Relaxed structures: Ir4Rh

Films of Ir4Rh with (110) faces were cut to different thicknesses. Each has the bulk's composition, and bare surfaces. Indices refer to the conventional cell of the ordered crystal (I4/m). On the cubic axes of the simpler crystal in which Rh and Ir aren't told apart, (110) is of the type {210}. The in-plane lattice was held at the bulk's, and all atoms relaxed.

The (110) surface of Ir4Rh (I4/m), 4.3 Å film, relaxed in r2SCAN:
5
Lattice="3.8337 0 0 -1.9168 4.2873 0 0 0 16.4096" pbc="T T F"
Ir 0 0.843 6.675
Ir 1.917 2.573 7.323
Rh 0 4.286 8.205
Ir 0 1.711 9.086
Ir 1.917 3.441 9.735

The (110) surface of Ir4Rh (I4/m), 4.3 Å film, relaxed in PBEsol:
5
Lattice="3.8182 0 0 -1.9091 4.2706 0 0 0 16.4096" pbc="T T F"
Ir 0 0.833 6.674
Ir 1.909 2.55 7.332
Rh 0 4.269 8.205
Ir 0 1.717 9.078
Ir 1.909 3.435 9.735

The (110) surface of Ir4Rh (I4/m), 8.5 Å film, relaxed in r2SCAN:
10
Lattice="3.8337 0 0 -1.9168 4.2873 0 0 0 20.6802" pbc="T T F"
Ir 0 0.859 6.641
Ir 1.917 2.549 7.37
Rh 0 4.247 8.143
Ir 0 1.731 9.069
Ir 1.917 3.444 9.934
Ir 1.917 0.838 10.746
Ir 0 2.551 11.611
Rh 0 0.036 12.537
Ir 1.917 1.733 13.31
Ir 0 3.423 14.04

The (110) surface of Ir4Rh (I4/m), 8.5 Å film, relaxed in PBEsol:
10
Lattice="3.8182 0 0 -1.9091 4.2706 0 0 0 20.6802" pbc="T T F"
Ir 0 0.856 6.654
Ir 1.909 2.545 7.38
Rh 0 4.238 8.16
Ir 0 1.725 9.074
Ir 1.909 3.429 9.933
Ir 1.909 0.837 10.747
Ir 0 2.541 11.606
Rh 0 0.028 12.52
Ir 1.909 1.721 13.3
Ir 0 3.41 14.026

The (110) surface of Ir4Rh (I4/m), 12.8 Å film, relaxed in r2SCAN:
15
Lattice="3.8337 0 0 -1.9168 4.2873 0 0 0 24.9508" pbc="T T F"
Ir 0 0.852 6.653
Ir 1.917 2.547 7.347
Rh 0 4.234 8.138
Ir 0 1.734 9.07
Ir 1.917 3.443 9.922
Ir 1.917 0.861 10.737
Ir 0 2.58 11.624
Rh 1.917 4.284 12.475
Ir 1.917 1.701 13.327
Ir 0 3.42 14.214
Ir 0 0.838 15.029
Ir 1.917 2.547 15.881
Rh 1.917 0.047 16.813
Ir 0 1.733 17.604
Ir 1.917 3.429 18.298

The (110) surface of Ir4Rh (I4/m), 12.8 Å film, relaxed in PBEsol:
15
Lattice="3.8182 0 0 -1.9091 4.2706 0 0 0 24.9508" pbc="T T F"
Ir 0 0.847 6.672
Ir 1.909 2.539 7.367
Rh 0 4.223 8.162
Ir 0 1.728 9.082
Ir 1.909 3.429 9.928
Ir 1.909 0.858 10.747
Ir 0 2.57 11.626
Rh 1.909 4.267 12.475
Ir 1.909 1.694 13.325
Ir 0 3.406 14.203
Ir 0 0.835 15.022
Ir 1.909 2.537 15.869
Rh 1.909 0.041 16.789
Ir 0 1.725 17.584
Ir 1.909 3.417 18.279
